Relaxed structures: Hf4BN2

In Hf4BN2, one N atom in 12 was replaced by O, P or S. All runs used one cell of 42 atoms, in which the atoms and the lattice relaxed.

Hf4BN2 (Cmcm), relaxed in HSE06:
{"group": "Cmcm", "cell": {"a": 3.281, "b": 10.56, "c": 10.997}, "sites": [["B", "4c", 0, 0.1091, 0.25], ["Hf", "4a", 0, 0, 0], ["Hf", "4c", 0, 0.444, 0.25], ["Hf", "8f", 0, 0.2715, 0.6159], ["N", "8f", 0, 0.3652, 0.0636]]}

Hf4BN2 (Cmcm), relaxed in HISS:
{"group": "Cmcm", "cell": {"a": 3.276, "b": 10.539, "c": 10.965}, "sites": [["B", "4c", 0, 0.1091, 0.25], ["Hf", "4a", 0, 0, 0], ["Hf", "4c", 0, 0.4436, 0.25], ["Hf", "8f", 0, 0.2719, 0.6159], ["N", "8f", 0, 0.3654, 0.0634]]}

O substituting for N in Hf4BN2 (Cmcm), 1 in 12, relaxed in r2SCAN:
42
Lattice="4.9083 -5.2783 0.0033 -4.9083 -5.2783 0.0033 0 0.0069 -11.0178" pbc="T T T"
Hf -1.593 -5.229 -10.998
Hf 1.636 -5.249 -10.98
Hf 4.865 -5.229 -10.998
O -3.272 -6.67 -10.295
N -0.007 -6.686 -10.311
N 3.279 -6.686 -10.311
Hf -1.604 -8.177 -9.713
Hf 1.636 -8.144 -9.735
Hf -0.032 -2.899 -9.717
B 0.006 -9.423 -8.304
Hf 0.004 -5.869 -8.257
Hf 3.268 -5.869 -8.257
B -1.642 -4.145 -8.307
B 1.636 -4.125 -8.315
Hf -3.272 -5.877 -8.239
Hf -1.634 -8.164 -6.792
Hf 1.636 -8.163 -6.79
Hf -0.002 -2.886 -6.795
N -3.272 -6.713 -6.21
N 0.001 -6.717 -6.204
N 3.271 -6.717 -6.204
Hf -1.636 -5.292 -5.481
Hf 1.636 -5.295 -5.481
Hf 0 -0.014 -5.484
N -3.272 -3.856 -4.801
N 0.002 -3.855 -4.804
N 3.27 -3.855 -4.804
Hf 0.001 -7.688 -4.219
Hf -1.637 -2.41 -4.222
Hf 1.636 -2.405 -4.222
B -1.634 -6.413 -2.777
B 1.636 -6.408 -2.782
B -0.002 -1.135 -2.78
Hf -3.272 -4.681 -2.743
Hf 0.004 -4.672 -2.748
Hf 3.268 -4.672 -2.748
Hf 0.005 -7.656 -1.279
Hf -1.641 -2.378 -1.282
Hf 1.636 -2.4 -1.294
N -3.272 -3.865 -0.688
N 0 -3.836 -0.699
N 3.272 -3.836 -0.699

O substituting for N in Hf4BN2 (Cmcm), 1 in 12, relaxed in PBEsol:
42
Lattice="4.8712 -5.2494 0.0026 -4.8712 -5.2494 0.0026 0 0.0054 -10.9555" pbc="T T T"
Hf -1.585 -5.212 -10.948
Hf 1.624 -5.23 -10.929
Hf 4.832 -5.212 -10.948
N -0.004 -6.657 -10.253
N 3.252 -6.657 -10.253
O -3.247 -6.641 -10.237
Hf -1.595 -8.127 -9.662
Hf 1.624 -8.099 -9.681
Hf -0.029 -2.878 -9.664
B 1.624 -4.099 -8.254
B 0.005 -9.363 -8.244
Hf -3.247 -5.838 -8.194
Hf 0.003 -5.834 -8.213
Hf 3.245 -5.834 -8.213
B -1.629 -4.114 -8.247
Hf -1.623 -8.109 -6.754
Hf 1.624 -8.109 -6.752
Hf -0.001 -2.86 -6.757
N -3.247 -6.674 -6.175
N 0.001 -6.679 -6.17
N 3.247 -6.679 -6.17
Hf -1.624 -5.257 -5.459
Hf 1.624 -5.26 -5.46
Hf 0 -0.008 -5.462
N -3.247 -3.829 -4.775
N 0.001 -3.828 -4.778
N 3.246 -3.828 -4.778
Hf 0.001 -7.65 -4.198
Hf -1.625 -2.401 -4.201
Hf 1.624 -2.397 -4.199
B -1.622 -6.386 -2.751
B 1.624 -6.382 -2.758
B -0.002 -1.136 -2.754
Hf -3.247 -4.659 -2.728
Hf 0.004 -4.65 -2.734
Hf 3.243 -4.65 -2.734
Hf 0.005 -7.626 -1.271
Hf -1.629 -2.376 -1.274
Hf 1.624 -2.398 -1.284
N -3.247 -3.84 -0.687
N -0.001 -3.819 -0.695
N 3.249 -3.819 -0.695

O substituting for N in Hf4BN2 (Cmcm), 1 in 12, relaxed in HSE06:
42
Lattice="4.9196 -5.2795 0.0018 -4.9196 -5.2795 0.0018 0 0.0037 -10.9997" pbc="T T T"
Hf 1.64 -5.259 -10.969
Hf -1.593 -5.239 -10.989
Hf 4.873 -5.239 -10.989
O -3.28 -6.672 -10.282
N -0.006 -6.689 -10.297
N 3.285 -6.689 -10.297
Hf -1.607 -8.18 -9.707
Hf 1.64 -8.148 -9.729
Hf -0.033 -2.901 -9.708
B 0.005 -9.416 -8.282
B -1.645 -4.136 -8.284
B 1.64 -4.116 -8.293
Hf -3.28 -5.876 -8.229
Hf 0.004 -5.868 -8.248
Hf 3.276 -5.868 -8.248
Hf -1.638 -8.158 -6.777
Hf 1.64 -8.157 -6.774
Hf -0.002 -2.879 -6.779
N -3.28 -6.707 -6.202
N 0.001 -6.71 -6.196
N 3.279 -6.71 -6.196
Hf -1.64 -5.289 -5.481
Hf 1.64 -5.292 -5.479
Hf 0 -0.009 -5.483
N -3.28 -3.86 -4.796
N 0.003 -3.859 -4.798
N 3.277 -3.859 -4.798
Hf 0.001 -7.692 -4.22
Hf -1.641 -2.413 -4.222
Hf 1.64 -2.407 -4.22
B -1.638 -6.427 -2.762
B 1.64 -6.423 -2.772
B -0.001 -1.147 -2.764
Hf -3.28 -4.689 -2.74
Hf 0.004 -4.679 -2.746
Hf 3.276 -4.679 -2.746
Hf 0.005 -7.667 -1.273
Hf -1.644 -2.388 -1.275
Hf 1.64 -2.409 -1.285
N -3.28 -3.876 -0.688
N 0.001 -3.847 -0.699
N 3.279 -3.847 -0.699

P substituting for N in Hf4BN2 (Cmcm), 1 in 12, relaxed in r2SCAN:
42
Lattice="4.9401 -5.3193 -0.0163 -4.9401 -5.3193 -0.0163 0 -0.0342 -11.1382" pbc="T T T"
N 0.032 -6.857 -10.465
N 3.261 -6.857 -10.465
P -3.293 -6.781 -10.387
Hf 1.647 -8.312 -9.874
Hf -1.535 -8.385 -9.845
Hf -0.112 -3.065 -9.829
Hf 0.001 -5.947 -8.376
Hf 3.293 -5.947 -8.376
Hf -3.293 -5.813 -8.186
B 1.647 -4.231 -8.179
B -0.021 -9.491 -8.129
B -1.626 -4.171 -8.112
Hf -1.664 -8.196 -6.876
Hf 1.647 -8.192 -6.87
Hf 0.017 -2.876 -6.859
N 0.002 -6.726 -6.282
N 3.291 -6.726 -6.282
N -3.293 -6.743 -6.24
Hf 1.647 -5.284 -5.664
Hf -0.019 -10.588 -5.645
Hf -1.628 -5.268 -5.629
N 0.008 -3.85 -4.889
N 3.286 -3.85 -4.889
N -3.293 -3.842 -4.874
Hf -0.002 -7.723 -4.308
Hf -1.645 -2.404 -4.292
Hf 1.647 -2.396 -4.279
Hf 0.008 -4.735 -2.855
Hf 3.285 -4.735 -2.855
B -1.636 -6.467 -2.784
B 1.647 -6.478 -2.755
Hf -3.293 -4.726 -2.841
B -0.011 -1.148 -2.768
Hf 1.647 -2.531 -1.387
Hf 0.011 -7.786 -1.35
Hf -1.657 -2.467 -1.334
N -3.293 -3.888 -0.786
N 0.022 -3.901 -0.765
N 3.272 -3.901 -0.765
Hf -1.538 -5.348 -0.215
Hf 4.831 -5.348 -0.215
Hf 1.647 -5.417 -0.119

P substituting for N in Hf4BN2 (Cmcm), 1 in 12, relaxed in PBEsol:
42
Lattice="4.9035 -5.2892 -0.0141 -4.9035 -5.2892 -0.0141 0 -0.0294 -11.0699" pbc="T T T"
N 0.03 -6.813 -10.398
N 3.239 -6.813 -10.398
P -3.269 -6.746 -10.313
Hf -1.518 -8.333 -9.783
Hf 1.635 -8.262 -9.813
Hf -0.117 -3.044 -9.769
Hf -0.001 -5.909 -8.326
Hf 3.27 -5.909 -8.326
B 1.635 -4.196 -8.15
B -0.022 -9.425 -8.091
Hf -3.269 -5.769 -8.133
B -1.613 -4.136 -8.077
Hf -1.654 -8.137 -6.83
Hf 1.635 -8.133 -6.823
Hf 0.019 -2.848 -6.815
N -3.269 -6.702 -6.2
N 0 -6.69 -6.247
N 3.269 -6.69 -6.247
Hf -0.019 -10.528 -5.597
Hf 1.635 -5.252 -5.623
Hf -1.615 -5.239 -5.583
N 0.008 -3.824 -4.857
N 3.261 -3.824 -4.857
N -3.269 -3.817 -4.843
Hf -0.004 -7.683 -4.28
Hf -1.631 -2.394 -4.266
Hf 1.635 -2.389 -4.252
B -1.624 -6.434 -2.758
Hf -3.269 -4.699 -2.819
Hf 0.008 -4.709 -2.836
Hf 3.261 -4.709 -2.836
B 1.635 -6.449 -2.738
B -0.01 -1.145 -2.744
Hf 1.635 -2.518 -1.377
Hf 0.006 -7.747 -1.336
Hf -1.641 -2.457 -1.322
N -3.269 -3.867 -0.772
N 0.021 -3.878 -0.758
N 3.248 -3.878 -0.758
Hf -1.529 -5.318 -0.207
Hf 4.798 -5.318 -0.207
Hf 1.635 -5.377 -0.104

P substituting for N in Hf4BN2 (Cmcm), 1 in 12, relaxed in HSE06:
42
Lattice="4.9519 -5.3203 -0.0171 -4.9519 -5.3203 -0.0171 0 -0.0358 -11.1224" pbc="T T T"
N 0.032 -6.848 -10.451
N 3.27 -6.848 -10.451
P -3.301 -6.773 -10.377
Hf 1.651 -8.304 -9.864
Hf -1.542 -8.373 -9.837
Hf -0.108 -3.053 -9.82
Hf 0.002 -5.948 -8.359
Hf 3.3 -5.948 -8.359
Hf -3.301 -5.812 -8.175
B 1.651 -4.225 -8.189
B -0.02 -9.485 -8.131
B -1.631 -4.165 -8.114
Hf -1.669 -8.2 -6.862
Hf 1.651 -8.197 -6.858
Hf 0.018 -2.879 -6.845
N 0.002 -6.729 -6.272
N 3.299 -6.729 -6.272
N -3.301 -6.744 -6.232
Hf -0.019 -10.596 -5.635
Hf -1.632 -5.276 -5.618
Hf 1.651 -5.294 -5.646
N -3.301 -3.855 -4.865
N 0.008 -3.861 -4.88
N 3.293 -3.861 -4.88
Hf 0 -7.736 -4.31
Hf -1.65 -2.416 -4.293
Hf 1.651 -2.405 -4.279
B -1.638 -6.479 -2.792
B 1.651 -6.487 -2.766
Hf -3.301 -4.736 -2.833
Hf 0.008 -4.738 -2.849
Hf 3.293 -4.738 -2.849
B -0.012 -1.158 -2.775
Hf 1.651 -2.533 -1.381
Hf 0.013 -7.789 -1.342
Hf -1.664 -2.469 -1.325
N -3.301 -3.886 -0.788
N 0.022 -3.9 -0.762
N 3.28 -3.9 -0.762
Hf -1.54 -5.342 -0.207
Hf 4.841 -5.342 -0.207
Hf 1.651 -5.412 -0.111

S substituting for N in Hf4BN2 (Cmcm), 1 in 12, relaxed in r2SCAN:
42
Lattice="4.9332 -5.3131 -0.0127 -4.9332 -5.3131 -0.0127 0 -0.0266 -11.1277" pbc="T T T"
S -3.289 -6.773 -10.383
N 0.019 -6.835 -10.448
N 3.27 -6.835 -10.448
Hf 1.644 -8.29 -9.861
Hf -1.536 -8.378 -9.821
Hf -0.108 -3.065 -9.808
Hf 0.002 -5.936 -8.366
Hf 3.286 -5.936 -8.366
Hf -3.289 -5.832 -8.196
B 1.644 -4.207 -8.194
B -0.014 -9.485 -8.142
B -1.631 -4.172 -8.129
Hf -1.656 -8.185 -6.868
Hf 1.644 -8.181 -6.862
Hf 0.011 -2.872 -6.856
N 0.001 -6.717 -6.277
N 3.288 -6.717 -6.277
N -3.289 -6.726 -6.239
Hf 1.644 -5.271 -5.661
Hf -0.017 -10.571 -5.635
Hf -1.628 -5.258 -5.623
N -3.289 -3.834 -4.866
N 0.008 -3.84 -4.879
N 3.28 -3.84 -4.879
Hf -0.002 -7.703 -4.295
Hf -1.643 -2.39 -4.282
Hf 1.644 -2.388 -4.276
B -1.635 -6.453 -2.763
Hf -3.289 -4.713 -2.828
Hf 0.009 -4.723 -2.844
Hf 3.279 -4.723 -2.844
B 1.644 -6.467 -2.729
B -0.009 -1.14 -2.75
Hf 1.644 -2.522 -1.391
Hf 0.011 -7.767 -1.341
Hf -1.656 -2.454 -1.329
N -3.289 -3.906 -0.759
N 0.02 -3.896 -0.756
N 3.268 -3.896 -0.756
Hf -1.531 -5.337 -0.201
Hf 4.82 -5.337 -0.201
Hf 1.644 -5.409 -0.109

S substituting for N in Hf4BN2 (Cmcm), 1 in 12, relaxed in PBEsol:
42
Lattice="4.8968 -5.2832 -0.01 -4.8968 -5.2832 -0.01 0 -0.0209 -11.0575" pbc="T T T"
N 0.019 -6.79 -10.377
N 3.246 -6.79 -10.377
S -3.265 -6.736 -10.31
Hf -1.524 -8.319 -9.759
Hf 1.632 -8.236 -9.795
Hf -0.108 -3.036 -9.749
Hf 0.002 -5.897 -8.313
Hf 3.262 -5.897 -8.313
B 1.632 -4.172 -8.162
B -0.015 -9.419 -8.103
Hf -3.264 -5.789 -8.144
B -1.617 -4.136 -8.093
Hf -1.646 -8.127 -6.819
Hf 1.632 -8.124 -6.813
Hf 0.013 -2.844 -6.81
N -3.265 -6.687 -6.197
N -0.001 -6.681 -6.238
N 3.265 -6.681 -6.238
Hf -0.016 -10.514 -5.585
Hf -1.616 -5.231 -5.575
Hf 1.632 -5.243 -5.613
N -3.264 -3.811 -4.834
N 0.008 -3.815 -4.845
N 3.257 -3.815 -4.845
Hf -0.003 -7.666 -4.265
Hf -1.63 -2.383 -4.255
Hf 1.632 -2.381 -4.247
Hf -3.265 -4.686 -2.807
Hf 0.009 -4.698 -2.823
Hf 3.256 -4.698 -2.823
B -1.623 -6.422 -2.741
B 1.632 -6.438 -2.718
B -0.009 -1.139 -2.731
Hf 1.632 -2.509 -1.377
Hf 0.008 -7.728 -1.326
Hf -1.641 -2.445 -1.316
N -3.265 -3.879 -0.749
N 0.019 -3.873 -0.748
N 3.246 -3.873 -0.748
Hf -1.526 -5.306 -0.188
Hf 4.791 -5.306 -0.188
Hf 1.632 -5.368 -0.092

S substituting for N in Hf4BN2 (Cmcm), 1 in 12, relaxed in HSE06:
42
Lattice="4.9442 -5.3146 -0.0142 -4.9442 -5.3146 -0.0142 0 -0.0297 -11.1064" pbc="T T T"
S -3.296 -6.766 -10.368
N 0.019 -6.825 -10.43
N 3.277 -6.825 -10.43
Hf -1.545 -8.366 -9.81
Hf 1.648 -8.28 -9.849
Hf -0.104 -3.051 -9.796
Hf 0.005 -5.938 -8.346
Hf 3.292 -5.938 -8.346
B -0.014 -9.482 -8.151
Hf -3.296 -5.833 -8.182
B 1.648 -4.203 -8.202
B -1.634 -4.167 -8.137
Hf -1.661 -8.194 -6.853
Hf 1.648 -8.191 -6.847
Hf 0.012 -2.88 -6.839
N 0.001 -6.725 -6.265
N 3.295 -6.725 -6.265
N -3.296 -6.733 -6.229
Hf -0.017 -10.587 -5.618
Hf -1.631 -5.272 -5.604
Hf 1.648 -5.286 -5.637
N -3.296 -3.852 -4.856
N 0.009 -3.855 -4.868
N 3.288 -3.855 -4.868
Hf -0.001 -7.72 -4.295
Hf -1.648 -2.406 -4.281
Hf 1.648 -2.4 -4.273
B -1.637 -6.465 -2.777
Hf -3.296 -4.722 -2.817
Hf 0.008 -4.728 -2.835
Hf 3.288 -4.728 -2.835
B -0.011 -1.151 -2.763
B 1.648 -6.477 -2.748
Hf 1.648 -2.52 -1.382
Hf 0.012 -7.767 -1.334
Hf -1.66 -2.452 -1.32
N -3.296 -3.9 -0.759
N 0.02 -3.892 -0.754
N 3.276 -3.892 -0.754
Hf -1.533 -5.328 -0.185
Hf 4.829 -5.328 -0.185
Hf 1.648 -5.4 -0.095

S substituting for N in Hf4BN2 (Cmcm), 1 in 12, relaxed in HISS:
42
Lattice="4.9349 -5.3039 -0.0137 -4.9349 -5.3039 -0.0137 0 -0.0288 -11.0744" pbc="T T T"
N 0.019 -6.807 -10.4
N 3.271 -6.807 -10.4
S -3.29 -6.749 -10.341
Hf -1.545 -8.35 -9.78
Hf 1.645 -8.266 -9.818
Hf -0.1 -3.046 -9.766
Hf 0.005 -5.93 -8.321
Hf 3.285 -5.93 -8.321
Hf -3.29 -5.826 -8.158
B 1.645 -4.195 -8.181
B -0.013 -9.463 -8.129
B -1.632 -4.159 -8.115
Hf -1.657 -8.183 -6.833
Hf 1.645 -8.18 -6.828
Hf 0.012 -2.879 -6.82
N -3.29 -6.719 -6.208
N 0.001 -6.71 -6.242
N 3.289 -6.71 -6.242
Hf -0.017 -10.564 -5.604
Hf -1.628 -5.26 -5.59
Hf 1.645 -5.275 -5.621
N 0.009 -3.85 -4.854
N 3.281 -3.849 -4.854
N -3.29 -3.847 -4.842
Hf 0 -7.703 -4.282
Hf -1.645 -2.399 -4.268
Hf 1.645 -2.393 -4.261
B -1.634 -6.452 -2.771
Hf -3.29 -4.711 -2.807
Hf 0.008 -4.715 -2.825
Hf 3.282 -4.715 -2.825
B -0.011 -1.148 -2.757
B 1.645 -6.464 -2.739
Hf 1.645 -2.509 -1.378
Hf 0.013 -7.746 -1.328
Hf -1.658 -2.442 -1.315
N -3.29 -3.893 -0.753
N 0.021 -3.884 -0.749
N 3.269 -3.884 -0.749
Hf -1.53 -5.315 -0.183
Hf 4.82 -5.315 -0.183
Hf 1.645 -5.39 -0.094
